Relaxed structures: CuSbF4

Hydrostatic pressure was applied to CuSbF4. The atoms and the lattice relaxed at each pressure.

CuSbF4 (Cmmm), at 3 GPa, relaxed in PBEsol (GPAW) (doubtful):
{"group": "Cmmm", "cell": {"a": 6.833, "b": 6.846, "c": 3.624}, "sites": [["Cu", "2c", 0, 0.5, 0.5], ["F", "4h", 0.2011, 0, 0.5], ["F", "4i", 0, 0.311, 0], ["Sb", "2a", 0, 0, 0]]}

CuSbF4 (Cmmm), at 6 GPa, relaxed in PBEsol (GPAW) (doubtful):
{"group": "Cmmm", "cell": {"a": 6.565, "b": 6.745, "c": 3.694}, "sites": [["Cu", "2c", 0, 0.5, 0.5], ["F", "4h", 0.1987, 0, 0.5], ["F", "4i", 0, 0.3131, 0], ["Sb", "2a", 0, 0, 0]]}
